Relaxed structures: HfAl2

Films of HfAl2 with (10-10) faces were cut to different thicknesses. Each has the bulk's composition, and bare surfaces. The in-plane lattice was held at the bulk's, and all atoms relaxed.

The (10-10) surface of HfAl2 (P63/mmc), 4.5 Å film, relaxed in r2SCAN (VASP):
12
Lattice="5.2218 0 0 0 8.6521 0 0 0 16.0843" pbc="T T F"
Al 2.611 6.489 6.386
Hf 0 4.975 6.753
Hf 0 8.003 6.753
Al 1.247 2.163 7.159
Al 3.974 2.163 7.159
Al 2.611 0 8.042
Al 2.611 4.326 8.042
Al 1.247 6.489 8.925
Al 3.974 6.489 8.925
Hf 0 0.649 9.331
Hf 0 3.677 9.331
Al 2.611 2.163 9.699

The (10-10) surface of HfAl2 (P63/mmc), 9.0 Å film, relaxed in r2SCAN (VASP):
24
Lattice="5.2218 0 0 0 8.6521 0 0 0 20.6008" pbc="T T F"
Al 2.611 6.489 6.308
Hf 0 4.978 6.706
Hf 0 8 6.706
Al 1.23 2.163 7.199
Al 3.992 2.163 7.199
Al 2.611 4.332 8.01
Al 2.611 8.646 8.01
Al 1.276 6.489 8.829
Al 3.946 6.489 8.829
Hf 0 0.557 9.504
Al 2.611 2.163 9.536
Hf 0 3.769 9.504
Hf 2.611 4.883 11.097
Al 0 6.489 11.065
Hf 2.611 8.095 11.097
Al 1.335 2.163 11.772
Al 3.887 2.163 11.772
Al 0 0.006 12.591
Al 0 4.32 12.591
Al 1.381 6.489 13.402
Al 3.841 6.489 13.402
Hf 2.611 0.652 13.895
Hf 2.611 3.674 13.895
Al 0 2.163 14.293

The (10-10) surface of HfAl2 (P63/mmc), 13.5 Å film, relaxed in r2SCAN (VASP):
36
Lattice="5.2218 0 0 0 8.6521 0 0 0 25.1172" pbc="T T F"
Al 2.611 6.489 6.292
Hf 0 4.987 6.697
Hf 0 7.991 6.697
Al 1.231 2.163 7.188
Al 3.991 2.163 7.188
Al 2.611 4.328 8.004
Al 2.611 8.65 8.004
Al 1.282 6.489 8.811
Al 3.94 6.489 8.811
Hf 0 0.552 9.505
Al 2.611 2.163 9.531
Hf 0 3.774 9.505
Al 0 6.489 11.025
Hf 2.611 4.891 11.066
Hf 2.611 8.087 11.066
Al 1.339 2.163 11.761
Al 3.883 2.163 11.761
Al 0 0 12.559
Al 0 4.326 12.559
Al 1.339 6.489 13.356
Al 3.883 6.489 13.356
Hf 2.611 0.565 14.051
Al 0 2.163 14.092
Hf 2.611 3.761 14.051
Hf 0 4.878 15.613
Al 2.611 6.489 15.587
Hf 0 8.1 15.613
Al 1.282 2.163 16.307
Al 3.94 2.163 16.307
Al 2.611 0.002 17.113
Al 2.611 4.324 17.113
Al 1.231 6.489 17.93
Al 3.991 6.489 17.93
Hf 0 0.661 18.42
Hf 0 3.665 18.42
Al 2.611 2.163 18.825
